Magnetic moments of RbLi2FeO3 (Cmcm)

The starting structure is that of KNa2GaO3 (Pnma), with Ga replaced by Fe, Na replaced by Li, and K replaced by Rb.

Method
VASP relaxed the atoms and the lattice in PBE+U, with PBE PAW potentials (Li_sv, O, Fe_pv, Rb_sv), a 520 eV cutoff, Gaussian smearing of 0.05 eV, U = 5.3 eV on Fe d and 4×4×3 k-points along the computed cell's own vectors. r2SCAN was run once at that geometry, with no U, from the same starting spins. The spins are collinear and spin–orbit coupling is left out, so no moment has an orbital part. An atom's moment is the part within a sphere round it, so the atoms' moments needn't add up to the cell's. In a test, such moments on V to Ni lay typically 0.2 to 0.4 μB from measured ordered moments. In a test, a search of spin orders like the one below ended with antiparallel spins for three in four known antiferromagnets, and with parallel ones for seven in eight ferromagnets.

Computing times, on virtual CPUs of a shared Intel Xeon server
Method | k-points | Work | Runs | Total CPU time
PBE+U (VASP) | 4×4×3 | 1 cell of 28 atoms, relaxed | 6 | 3.2 h
r2SCAN (VASP) | 4×4×3 | 1 cell of 28 atoms, fixed geometry | 1 | 70 min
A total includes any relaxation, mostly from another method's geometry, and further runs for band edges, spin states, other properties or references, whose cells and meshes can differ.

A machine-learned potential finds that the relaxed structure, once disturbed, distorts and gains about 40 meV per atom or more. The PBE+U formation energy is against the pure elements, each relaxed by the same method but with no U on Fe. It includes the fitted corrections of Wang et al. (2021) that the Materials Project uses: −0.687 eV for each O and −2.256 eV for each Fe. In a test on known compounds, such values lay typically 0.05 eV per atom from measured enthalpies, and over 0.18 in one case of ten. It doesn't show whether the crystal is stable against other compounds.

Structure
The crystal is orthorhombic (Cmcm). Its 28-atom cell in POSCAR format:
RbLi2FeO3
1.0
6.7546 0 0
0 6.14 0
0 0 8.8564
Li O Fe Rb
8 12 4 4
Direct
0.5 0.5 0.2704
0 0.5 0.7704
0 0.5 0.2296
0.5 0 0.2704
0.5 0.5 0.7296
0.5 0 0.7296
0 0 0.7704
0 0 0.2296
0.1721 0.25 0.6785
0 0.5 0
0 0 0
0.6721 0.25 0.1785
0.3279 0.75 0.8215
0.1721 0.25 0.3215
0.8279 0.75 0.6785
0.3279 0.75 0.1785
0.5 0 0.5
0.5 0.5 0.5
0.8279 0.75 0.3215
0.6721 0.25 0.8215
0.3225 0.25 0.5
0.8225 0.25 0
0.1775 0.75 0
0.6775 0.75 0.5
0.1695 0.75 0.5
0.3305 0.25 0
0.8305 0.25 0.5
0.6695 0.75 0

Spin moments in μB, in the same order of atoms:
PBE+U: 0.00 0.00 0.00 0.00 0.00 0.00 0.00 0.00 0.18 0.00 0.00 0.18 −0.18 0.18 −0.18 −0.18 0.00 0.00 −0.18 0.18 4.10 4.10 −4.10 −4.10 0.00 0.00 0.00 0.00
r2SCAN: 0.00 0.00 0.00 0.00 0.00 0.00 0.00 0.00 0.24 0.00 0.00 0.24 −0.24 0.24 −0.24 −0.24 0.00 0.00 −0.24 0.24 3.85 3.85 −3.85 −3.85 0.00 0.00 0.00 0.00

Results
Property | Method and value
Net spin moment of the 28-atom cell | PBE+U gives 0.00 μB, r2SCAN gives 0.00 μB
Formation energy | PBE+U gives −1.810 eV/atom
Volume | PBE+U gives 13.12 Å³ per atom

In PBE+U the state given has antiparallel spins that cancel, and a gap at the computed k-points. Its spins started with sizes of 5 μB on Fe. The crystal was first relaxed from a start with parallel spins, and two other patterns of signs were then tried at that geometry. The lower lay 113 meV per atom of Fe below the first state, so it was relaxed in its turn and is the one given. The first had parallel spins, with a net moment of 20.00 μB for this cell. An order that wasn't tried may lie lower. The relaxation kept the symmetry of the atoms and their starting spins. Any distortions of under 0.02 Å were then averaged out. The crystal started in the space group Pnma and ended in Cmcm. That change may belong to this one state at 0 K, and need not be seen in a sample.